Relaxed structures: Pt2NiSi

In Pt2NiSi, every Ni atom was replaced by Fe, Co or Cu. Each began in the structure of Pt2NiSi, and the atoms and the lattice relaxed within its symmetry.

Pt2FeSi (Fmmm), spin-polarized, relaxed in PBEsol (VASP):
{"group": "Fmmm", "cell": {"a": 7.16, "b": 7.47, "c": 8.043}, "sites": [["Fe", "8g", 0.1677, 0, 0.5], ["Pt", "8f", 0.25, 0.25, 0.25], ["Pt", "8h", 0, 0.1864, 0], ["Si", "8i", 0, 0, 0.2457]]}

Pt2CoSi (Fmmm), spin-polarized, relaxed in PBEsol (VASP):
{"group": "Fmmm", "cell": {"a": 7.284, "b": 7.382, "c": 7.772}, "sites": [["Co", "8h", 0, 0.1825, 0.5], ["Pt", "8f", 0.25, 0.25, 0.25], ["Pt", "8g", 0.1884, 0, 0], ["Si", "8i", 0, 0, 0.2616]]}

Pt2CuSi (Fmmm), relaxed in PBEsol (VASP):
{"group": "Fmmm", "cell": {"a": 7.186, "b": 7.535, "c": 7.95}, "sites": [["Cu", "8h", 0, 0.1926, 0.5], ["Pt", "8f", 0.25, 0.25, 0.25], ["Pt", "8g", 0.1964, 0, 0], ["Si", "8i", 0, 0, 0.252]]}
